Triclinic Li6FeB4O10 from first principles

The starting structure is that of Li6CuB4O10 (P-1), with Cu replaced by Fe.

VASP relaxed the atoms and the lattice in PBE+U, with PBE PAW potentials (Li_sv, B, O, Fe_pv), a 520 eV cutoff, Gaussian smearing of 0.05 eV, U = 5.3 eV on Fe d and 7×4×3 k-points along the computed cell's own vectors. r2SCAN was run once at that geometry, with no U, from the same starting spins. The spins are collinear and spin–orbit coupling is left out, so no moment has an orbital part. An atom's moment is the part within a sphere round it, so the atoms' moments needn't add up to the cell's. In a test, such moments on V to Ni lay typically 0.2 to 0.4 μB from measured ordered moments.

Computing times, on virtual CPUs of a shared Intel Xeon server
Method | k-points | Work | Runs | Total CPU time
PBE+U (VASP) | 7×4×3 | 1 cell of 21 atoms, relaxed | 2 | 1.9 h
r2SCAN (VASP) | 7×4×3 | 1 cell of 21 atoms, fixed geometry | 1 | 43 min
A total includes any relaxation, mostly from another method's geometry, and further runs for band edges, spin states, other properties or references, whose cells and meshes can differ.

The PBE+U formation energy is against the pure elements, each relaxed by the same method but with no U on Fe. It includes the fitted corrections of Wang et al. (2021) that the Materials Project uses: −0.687 eV for each O and −2.256 eV for each Fe. In a test on known compounds, such values lay typically 0.05 eV per atom from measured enthalpies, and over 0.18 in one case of ten. It doesn't show whether the crystal is stable against other compounds.

Net spin moment of the 21-atom cell: PBE+U gives 4.00 μB, r2SCAN gives 4.00 μB
Formation energy: PBE+U gives −2.581 eV/atom
Volume: PBE+U gives 9.76 Å³ per atom

In PBE+U the state given has parallel spins, and a gap at the computed k-points. Its spins started with sizes of 5 μB on Fe. The crystal was relaxed from a start with parallel spins. No other order was tried, so the true one is left open. The relaxation kept the symmetry of the atoms and their starting spins. Any distortions of under 0.02 Å were then averaged out.

The crystal is triclinic, P-1 (No. 2), with a = 3.331 Å, b = 6.719 Å, c = 9.337 Å, α = 79.3°, β = 89.8°, γ = 86.9°. These and the sites are of the conventional cell, and the computed one has 21 atoms.

Element | Site | Position | Spin moment in PBE+U (μB) | Spin moment in r2SCAN (μB)
Li | 2i | 0.5838, 0.2102, 0.4654 | 0.00 | 0.00
Li | 2i | 0.0349, 0.4803, 0.3519 | 0.00 | 0.00
Li | 2i | 0.4984, 0.6514, 0.1278 | 0.00 | 0.00
B | 2i | 0.5680, 0.2124, 0.2082 | 0.01 | 0.01
B | 2i | 0.1296, 0.1540, 0.6822 | 0.00 | 0.00
O | 2i | 0.5076, 0.1892, 0.0684 | 0.03 | 0.06
O | 2i | 0.0157, 0.2140, 0.8096 | 0.02 | 0.04
O | 2i | 0.6701, 0.0372, 0.3211 | 0.00 | 0.00
O | 2i | 0.5368, 0.3886, 0.2623 | 0.00 | 0.00
O | 2i | 0.0716, 0.2801, 0.5500 | 0.00 | 0.00
Fe | 1a | 0, 0, 0 | 3.75 | 3.65